CaCuFeF6 (P-31c)

The starting structure is that of LiCaNiF6 (P-31c), with Ni replaced by Fe, and Li replaced by Cu.

VASP relaxed the atoms and the lattice in PBE+U, with PBE PAW potentials (F, Ca_pv, Fe_pv, Cu), a 520 eV cutoff, Gaussian smearing of 0.05 eV, U = 5.3 eV on Fe d and 5×5×2 k-points along the computed cell's own vectors. r2SCAN was run once at that geometry, with no U, from the same starting spins. The spins are collinear and spin–orbit coupling is left out, so no moment has an orbital part. An atom's moment is the part within a sphere round it, so the atoms' moments needn't add up to the cell's. In a test, such moments on V to Ni lay typically 0.2 to 0.4 μB from measured ordered moments. In a test, a search of spin orders like the one below ended with antiparallel spins for three in four known antiferromagnets, and with parallel ones for seven in eight ferromagnets.

Computing times, on virtual CPUs of a shared Intel Xeon server
Method | k-points | Work | Runs | Total CPU time
PBE+U (VASP) | 5×5×2 | 1 cell of 18 atoms, relaxed | 6 | 3.2 h
r2SCAN (VASP) | 5×5×2 | 1 cell of 18 atoms, fixed geometry | 1 | 5.2 h
A total includes any relaxation, mostly from another method's geometry, and further runs for band edges, spin states, other properties or references, whose cells and meshes can differ.

A machine-learned potential finds that the relaxed structure, once disturbed, distorts and gains about 6 meV per atom or more. The PBE+U formation energy is against the pure elements, each relaxed by the same method but with no U on Fe. It includes the fitted corrections of Wang et al. (2021) that the Materials Project uses: −0.462 eV for each F and −2.256 eV for each Fe. In a test on known compounds, such values lay typically 0.05 eV per atom from measured enthalpies, and over 0.18 in one case of ten. It doesn't show whether the crystal is stable against other compounds.

The crystal is trigonal (P-31c). Its 18-atom cell in fractional coordinates:
a, b, c = 5.409, 5.409, 9.829 Å; α, β, γ = 90°, 90°, 120°
F 0.3606 0.0311 0.1363
F 0.6394 0.6705 0.6363
F 0.3295 0.9689 0.6363
F 0.0311 0.3606 0.6363
F 0.9689 0.6394 0.3637
F 0.9689 0.3295 0.1363
F 0.6705 0.6394 0.1363
F 0.6705 0.0311 0.3637
F 0.0311 0.6705 0.8637
F 0.3606 0.3295 0.3637
F 0.6394 0.9689 0.8637
F 0.3295 0.3606 0.8637
Ca 0 0 0
Ca 0 0 0.5
Fe 0.3333 0.6667 0.75
Fe 0.6667 0.3333 0.25
Cu 0.3333 0.6667 0.25
Cu 0.6667 0.3333 0.75

Spin moments in μB, in the same order of atoms:
PBE+U: −0.06 0.06 0.06 0.06 −0.06 −0.06 −0.06 −0.06 0.06 −0.06 0.06 0.06 0.00 0.00 4.32 −4.32 −0.21 0.21
r2SCAN: −0.08 0.08 0.08 0.08 −0.08 −0.08 −0.08 −0.08 0.08 −0.08 0.08 0.08 0.00 0.00 4.14 −4.14 −0.28 0.28

Net spin moment of the 18-atom cell: PBE+U gives 0.00 μB, r2SCAN gives 0.00 μB
Formation energy: PBE+U gives −2.839 eV/atom
Volume: PBE+U gives 13.84 Å³ per atom

In PBE+U the state given has antiparallel spins that cancel, and a gap at the computed k-points. Its spins started with sizes of 5 μB on Fe. The crystal was first relaxed from a start with parallel spins, and one other pattern of signs was then tried at that geometry. That lay 10 meV per atom of Fe below the first state, so it was relaxed in its turn and is the one given. The first had parallel spins, with a net moment of 10.00 μB for this cell. An order that wasn't tried may lie lower. The relaxation kept the symmetry of the atoms and their starting spins. Any distortions of under 0.02 Å were then averaged out.